Relaxed structures: Sn2SiGe3

In Sn2SiGe3, every Sn atom was replaced by Ti, Ta, Pt or Pb. Each began in the structure of Sn2SiGe3, and the atoms and the lattice relaxed within its symmetry.

Ti2SiGe3 (Cm), relaxed in r2SCAN (VASP):
{"group": "Cm", "cell": {"a": 9.136, "b": 3.652, "c": 6.832, "beta": 111.26}, "sites": [["Ge", "2a", 0.1474, 0, 0.3918], ["Ge", "2a", 0.2043, 0.5, 0.1813], ["Ge", "2a", 0.2503, 0, 0.7746], ["Si", "2a", 0.0515, 0.5, 0.8185], ["Ti", "2a", 0.417, 0.5, 0.5651], ["Ti", "2a", 0.4294, 0.5, 0.0188]]}

Ti2SiGe3 (Cm), relaxed in PBE (VASP):
{"group": "Cm", "cell": {"a": 9.261, "b": 3.648, "c": 6.888, "beta": 111.37}, "sites": [["Ge", "2a", 0.1553, 0, 0.3956], ["Ge", "2a", 0.2102, 0.5, 0.1734], ["Ge", "2a", 0.2428, 0, 0.7849], ["Si", "2a", 0.0346, 0.5, 0.815], ["Ti", "2a", 0.4201, 0.5, 0.5564], ["Ti", "2a", 0.437, 0.5, 0.0246]]}

Pb2SiGe3 (Cm), relaxed in PBE (VASP):
{"group": "Cm", "cell": {"a": 14.326, "b": 4.325, "c": 6.212, "beta": 115.21}, "sites": [["Ge", "2a", 0.1544, 0.5, 0.1416], ["Ge", "2a", 0.1749, 0, 0.9418], ["Ge", "2a", 0.3352, 0, 0.874], ["Pb", "2a", 0.0115, 0, 0.4892], ["Pb", "2a", 0.3228, 0.5, 0.5865], ["Si", "2a", 0.0013, 0.5, 0.2169]]}

Ti2SiGe3 (Cm), held on the lattice of Sn2SiGe3, relaxed in r2SCAN (VASP):
{"group": "Cm", "cell": {"a": 13.848, "b": 4.198, "c": 5.947, "beta": 115.2}, "sites": [["Ge", "2a", 0.0951, 0, 0.8488], ["Ge", "2a", 0.2338, 0.5, 0.2362], ["Ge", "2a", 0.3094, 0, 0.0043], ["Si", "2a", 0.0286, 0.5, 0.0698], ["Ti", "2a", 0.4071, 0.5, 0.8106], ["Ti", "2a", 0.4261, 0.5, 0.2802]]}

Ti2SiGe3 (Cm), held on the lattice of Sn2SiGe3, relaxed in PBE (VASP):
{"group": "Cm", "cell": {"a": 14.014, "b": 4.253, "c": 6.022, "beta": 115.19}, "sites": [["Ge", "2a", 0.0969, 0, 0.877], ["Ge", "2a", 0.2338, 0.5, 0.221], ["Ge", "2a", 0.3145, 0, 0.9958], ["Si", "2a", 0.02, 0.5, 0.0768], ["Ti", "2a", 0.4035, 0.5, 0.8079], ["Ti", "2a", 0.4313, 0.5, 0.2715]]}
